Relaxed structures: BaSrTi2O6

In BaSrTi2O6, a fraction x of the Ti atoms was replaced by Hf. Every composition used one cell of 10 atoms with 2 of these sites, and the atoms and the lattice relaxed.

BaSrTi2O6 (P4/mmm), unstable to distortion according to a learned potential, relaxed in r2SCAN:
{"group": "P4/mmm", "cell": {"a": 5.59, "c": 3.947}, "sites": [["Ba", "1d", 0.5, 0.5, 0.5], ["O", "2e", 0, 0.5, 0.5], ["O", "4j", 0.2461, 0.2461, 0], ["Sr", "1b", 0, 0, 0.5], ["Ti", "2f", 0, 0.5, 0]]}

BaSrTi2O6 (P4/mmm), unstable to distortion according to a learned potential, relaxed in PBEsol:
{"group": "P4/mmm", "cell": {"a": 5.562, "c": 3.928}, "sites": [["Ba", "1d", 0.5, 0.5, 0.5], ["O", "2e", 0, 0.5, 0.5], ["O", "4j", 0.2464, 0.2464, 0], ["Sr", "1b", 0, 0, 0.5], ["Ti", "2f", 0, 0.5, 0]]}

BaSrHfTiO6 (Pmmm), unstable to distortion according to a learned potential, relaxed in r2SCAN:
{"group": "Pmmm", "cell": {"a": 4.07, "b": 5.713, "c": 5.717}, "sites": [["Ba", "1h", 0.5, 0.5, 0.5], ["Hf", "1c", 0, 0, 0.5], ["O", "1d", 0.5, 0, 0.5], ["O", "1f", 0.5, 0.5, 0], ["O", "4u", 0, 0.2537, 0.2396], ["Sr", "1b", 0.5, 0, 0], ["Ti", "1e", 0, 0.5, 0]]}

BaSrHf2O6 (P4/mmm), unstable to distortion according to a learned potential, relaxed in r2SCAN:
{"group": "P4/mmm", "cell": {"a": 5.867, "c": 4.146}, "sites": [["Ba", "1d", 0.5, 0.5, 0.5], ["Hf", "2f", 0, 0.5, 0], ["O", "2e", 0, 0.5, 0.5], ["O", "4j", 0.247, 0.247, 0], ["Sr", "1b", 0, 0, 0.5]]}
